Relaxed structures: MgIrPtZn

One point defect at a time was put into MgIrPtZn: Mg-on-Ir antisite; N interstitial. The perfect cell has 32 atoms. Its lattice was held, and the atoms relaxed.

A neutral Mg-on-Ir antisite in MgIrPtZn (F-43m), 32-atom cell, relaxed in r2SCAN:
{"group": "F-43m", "cell": {"a": 12.222}, "sites": [["Ir", "4c", 0.25, 0.25, 0.25], ["Ir", "24f", 0, 0, 0.2493], ["Mg", "4d", 0.25, 0.25, 0.75], ["Mg", "16e", 0.1206, 0.1206, 0.6206], ["Mg", "16e", 0.126, 0.126, 0.126], ["Pt", "4a", 0, 0, 0], ["Pt", "4b", 0, 0, 0.5], ["Pt", "24g", 0.0049, 0.25, 0.75], ["Zn", "16e", 0.1215, 0.1215, 0.8785], ["Zn", "16e", 0.1259, 0.1259, 0.3741]]}

A neutral Mg-on-Ir antisite in MgIrPtZn (F-43m), 32-atom cell, relaxed in PBEsol:
{"group": "F-43m", "cell": {"a": 12.182}, "sites": [["Ir", "4c", 0.25, 0.25, 0.25], ["Ir", "24f", 0, 0, 0.2493], ["Mg", "4d", 0.25, 0.25, 0.75], ["Mg", "16e", 0.1208, 0.1208, 0.6208], ["Mg", "16e", 0.1259, 0.1259, 0.1259], ["Pt", "4a", 0, 0, 0], ["Pt", "4b", 0, 0, 0.5], ["Pt", "24g", 0.0042, 0.25, 0.75], ["Zn", "16e", 0.1216, 0.1216, 0.8784], ["Zn", "16e", 0.1257, 0.1257, 0.3743]]}

A neutral N interstitial in MgIrPtZn (F-43m), 32-atom cell, relaxed in r2SCAN:
33
Lattice="0 6.1111 6.1111 6.1111 0 6.1111 6.1111 6.1111 0" pbc="T T T"
Pt 1.495 1.522 1.5
Pt 4.566 4.593 1.5
N 4.349 1.739 3.01
Mg 3.048 0.032 3.061
Mg 6.056 3.04 3.061
Zn 2.943 3.145 3.062
Zn 6.095 6.104 3.061
Pt 7.638 4.561 4.528
Pt 1.51 4.578 4.592
Ir 4.563 4.586 4.615
Pt 4.569 7.63 4.553
Ir 7.613 7.636 4.615
Pt 4.604 1.484 4.906
Mg 6.172 6.027 6.041
Zn 6.134 3.106 6.143
Mg 9.121 3.078 6.068
Zn 2.983 6.068 6.081
Zn 9.093 6.065 6.143
Zn 6.131 9.216 6.081
Mg 9.114 9.196 6.172
Mg 6.153 12.157 6.165
Ir 4.626 7.573 7.318
Pt 4.571 4.605 7.638
Ir 7.624 4.575 7.644
Pt 7.594 7.628 7.638
Ir 10.682 7.629 7.657
Ir 7.625 10.685 7.696
Zn 6.139 6.06 9.179
Mg 9.146 6.111 9.167
Zn 9.164 9.146 9.157
Mg 12.199 9.164 9.167
Ir 7.602 7.637 10.695
Ir 10.673 10.708 10.695

A neutral N interstitial in MgIrPtZn (F-43m), 32-atom cell, relaxed in PBEsol:
33
Lattice="0 6.0909 6.0909 6.0909 0 6.0909 6.0909 6.0909 0" pbc="T T T"
Pt 1.492 1.517 1.499
Pt 4.551 4.576 1.499
Mg 3.038 0.027 3.049
N 4.339 1.729 3.003
Mg 6.041 3.03 3.049
Zn 2.935 3.133 3.048
Zn 6.072 6.086 3.052
Pt 7.614 4.544 4.51
Pt 4.553 7.606 4.548
Pt 1.503 4.564 4.571
Ir 4.545 4.567 4.596
Ir 7.591 7.614 4.596
Pt 4.588 1.479 4.887
Mg 6.153 6.006 6.017
Zn 6.115 3.096 6.123
Mg 9.088 3.071 6.055
Zn 2.971 6.045 6.061
Zn 9.063 6.043 6.123
Zn 6.113 9.188 6.061
Mg 9.082 9.167 6.148
Mg 6.134 12.115 6.145
Ir 4.611 7.548 7.297
Pt 4.556 4.591 7.61
Ir 7.595 4.564 7.623
Pt 7.568 7.602 7.61
Ir 10.647 7.602 7.627
Ir 7.601 10.649 7.673
Zn 6.112 6.047 9.149
Mg 9.117 6.095 9.137
Zn 9.137 9.113 9.125
Mg 12.155 9.132 9.137
Ir 7.578 7.612 10.662
Ir 10.638 10.672 10.662
